Relaxed structures: Sr8MgIn2

In Sr8MgIn2, one In atom in 6 was replaced by Al or Sn. All runs used one cell of 33 atoms, in which the atoms and the lattice relaxed.

Al substituting for In in Sr8MgIn2 (Immm), 1 in 6, relaxed in r2SCAN:
{"group": "Imm2", "cell": {"a": 9.734, "b": 17.251, "c": 16.406}, "sites": [["Al", "2b", 0, 0.5, 0.694], ["In", "2b", 0, 0.5, 0.3044], ["In", "4d", 0, 0.1664, 0.3027], ["In", "4d", 0, 0.1665, 0.6972], ["Mg", "2b", 0, 0.5, 0.0004], ["Mg", "4d", 0, 0.1673, 0], ["Sr", "2a", 0, 0, 0.1387], ["Sr", "2a", 0, 0, 0.8615], ["Sr", "4c", 0.1764, 0.5, 0.5009], ["Sr", "4c", 0.2109, 0, 0.6619], ["Sr", "4c", 0.2119, 0, 0.3372], ["Sr", "4d", 0, 0.3325, 0.1403], ["Sr", "4d", 0, 0.3339, 0.8601], ["Sr", "8e", 0.1779, 0.1652, 0.5], ["Sr", "8e", 0.2082, 0.3341, 0.6597], ["Sr", "8e", 0.2101, 0.3329, 0.3404]]}

Al substituting for In in Sr8MgIn2 (Immm), 1 in 6, relaxed in PBEsol:
{"group": "Imm2", "cell": {"a": 9.613, "b": 17.009, "c": 16.045}, "sites": [["Al", "2b", 0, 0.5, 0.3052], ["In", "2b", 0, 0.5, 0.696], ["In", "4d", 0, 0.1664, 0.6973], ["In", "4d", 0, 0.1666, 0.303], ["Mg", "2b", 0, 0.5, 0.9995], ["Mg", "4d", 0, 0.1671, 0], ["Sr", "2a", 0, 0, 0.1382], ["Sr", "2a", 0, 0, 0.8615], ["Sr", "4c", 0.1769, 0.5, 0.499], ["Sr", "4c", 0.2115, 0, 0.3381], ["Sr", "4c", 0.2128, 0, 0.6629], ["Sr", "4d", 0, 0.3325, 0.8603], ["Sr", "4d", 0, 0.334, 0.1394], ["Sr", "8e", 0.1782, 0.1657, 0.5], ["Sr", "8e", 0.2091, 0.3343, 0.3395], ["Sr", "8e", 0.211, 0.333, 0.6603]]}

Sn substituting for In in Sr8MgIn2 (Immm), 1 in 6, relaxed in r2SCAN:
{"group": "Imm2", "cell": {"a": 9.719, "b": 17.169, "c": 16.497}, "sites": [["In", "2b", 0, 0.5, 0.6955], ["In", "4d", 0, 0.1659, 0.699], ["In", "4d", 0, 0.1679, 0.3019], ["Mg", "2b", 0, 0.5, 0.9987], ["Mg", "4d", 0, 0.1681, 0.0002], ["Sn", "2b", 0, 0.5, 0.3056], ["Sr", "2a", 0, 0, 0.1383], ["Sr", "2a", 0, 0, 0.8618], ["Sr", "4c", 0.1763, 0.5, 0.4999], ["Sr", "4c", 0.2088, 0, 0.6614], ["Sr", "4c", 0.2099, 0, 0.3374], ["Sr", "4d", 0, 0.3341, 0.8589], ["Sr", "4d", 0, 0.3359, 0.1411], ["Sr", "8e", 0.1784, 0.1646, 0.5], ["Sr", "8e", 0.2097, 0.3333, 0.3408], ["Sr", "8e", 0.2101, 0.3321, 0.6594]]}

Sn substituting for In in Sr8MgIn2 (Immm), 1 in 6, relaxed in PBEsol:
{"group": "Imm2", "cell": {"a": 9.594, "b": 16.964, "c": 16.109}, "sites": [["In", "2b", 0, 0.5, 0.6965], ["In", "4d", 0, 0.1661, 0.6981], ["In", "4d", 0, 0.1678, 0.3027], ["Mg", "2b", 0, 0.5, 0.9985], ["Mg", "4d", 0, 0.1677, 0.0003], ["Sn", "2b", 0, 0.5, 0.304], ["Sr", "2a", 0, 0, 0.1386], ["Sr", "2a", 0, 0, 0.8616], ["Sr", "4c", 0.1772, 0.5, 0.4997], ["Sr", "4c", 0.2099, 0, 0.6609], ["Sr", "4c", 0.2108, 0, 0.3381], ["Sr", "4d", 0, 0.3336, 0.8599], ["Sr", "4d", 0, 0.3356, 0.1403], ["Sr", "8e", 0.1785, 0.1659, 0.5001], ["Sr", "8e", 0.211, 0.3337, 0.3397], ["Sr", "8e", 0.2113, 0.3325, 0.6604]]}
